Relaxed structures: Ge2AsP

In a sheet of Ge2AsP, a fraction x of the Ge atoms was replaced by Si. Every composition used one cell of 12 atoms with 6 of these sites, and the atoms and the in-plane lattice relaxed.

A sheet of SiGe5As3P3, relaxed in PBE (GPAW):
12
Lattice="10.9555 -0.0089 0 -0.6269 3.6617 0 0 0 18.0064" pbc="T T F"
P 8.178 1.4 6.467
As 0.923 0.158 7.113
As 4.475 2.651 7.153
Ge 6.881 3.062 7.572
Ge 10.113 1.731 7.794
Si 4.492 0.769 8.679
Ge 2.177 0.373 9.286
Ge 6.782 3.046 10.055
Ge 10.091 1.728 10.286
P 5.717 0.979 10.612
P 1.416 2.127 10.724
As 8.746 3.382 11.531

A sheet of SiGeAsP, relaxed in PBE (GPAW):
12
Lattice="10.8528 -0.0021 0 -0.6188 3.6142 0 0 0 17.9391" pbc="T T F"
P 8.178 1.4 6.501
As 4.494 2.629 7.029
As 0.884 0.151 7.155
Ge 6.863 3.035 7.616
Si 10.025 1.716 7.778
Ge 4.389 0.751 8.623
Si 2.088 0.357 9.266
Si 6.71 3.009 10.037
Ge 9.955 1.704 10.195
P 5.744 0.983 10.59
P 1.399 2.1 10.633
As 8.619 3.336 11.457

A sheet of Si5GeAs3P3, relaxed in PBE (GPAW):
12
Lattice="10.688 -0.0119 0 -0.6127 3.5785 0 0 0 17.8719" pbc="T T F"
P 7.972 1.365 6.546
As 0.876 0.15 7.099
As 4.424 2.599 7.054
Si 6.726 2.993 7.6
Si 9.865 1.689 7.762
Si 4.362 0.747 8.586
Si 2.115 0.362 9.197
Si 6.598 2.971 9.955
Ge 9.823 1.682 10.173
P 5.613 0.961 10.506
P 1.433 2.087 10.578
As 8.469 3.292 11.428
